HfNb5N6 (R32)

This crystal was derived from ZrNb5N6 (R32; itself made from NbN by substitution) by replacing Zr by Hf.

How was it computed?
Structure relaxed by r2SCAN in the program VASP. Relaxed separately: PBEsol (VASP), the machine-learned potential PET-MAD-S 1.6 and LDA (Quantum ESPRESSO).

Computing times, on virtual CPUs of a shared server
Method | k-points | One run
r2SCAN (VASP) | 7×7×7 | not given
r2SCAN (GPAW) | 7×7×7 | 15 min on 8 CPUs
PBEsol (VASP) | 7×7×7 | not given
LDA (Quantum ESPRESSO) | 7×7×7 | not given
SCAN (GPAW) | 7×7×7 | 17 min on 8 CPUs
PET-MAD-S 1.6 | n/a | under 1 s on 1 CPU
One run is the wall time to compute the 12-atom cell from scratch, at fixed geometry with those k-points, plus any analysis of its bands, orbitals and charges, which differs between methods.

The density of states is a broadened average over interpolated bands, and can be 20% or more from the value at the Fermi level itself.

Where are the atoms?
data_HfNb5N6
_symmetry_space_group_name_H-M 'R32'
_symmetry_Int_Tables_number 155
_cell_length_a 5.185
_cell_length_b 5.185
_cell_length_c 16.679
_cell_angle_alpha 90
_cell_angle_beta 90
_cell_angle_gamma 120
loop_
_atom_site_label
_atom_site_fract_x
_atom_site_fract_y
_atom_site_fract_z
N1 0.6657 0.0001 0.0845
Hf1 0 0 0
Nb1 0 0.3328 0.5
Nb2 0 0 0.3332

What is known of its stability?
At 0 K, PET-MAD-S 1.6 finds no imaginary vibration at the zone centre.

What does the calculation predict?
Property | r2SCAN | PBEsol | PET-MAD-S 1.6 | LDA
Formation energy (eV/atom) | −1.450 | −1.455 | −1.447 | −1.660
Volume per atom (Å³) | 10.79 | 10.56 | 10.82 | 10.39
Bulk modulus (GPa) | n/a | n/a | 233 | n/a
Density of states within 0.4 eV of E_F (states/eV per atom) | 0.27 | 0.28 | n/a | 0.27

It has no band gap in r2SCAN, and the states at the Fermi level are mainly Nb d.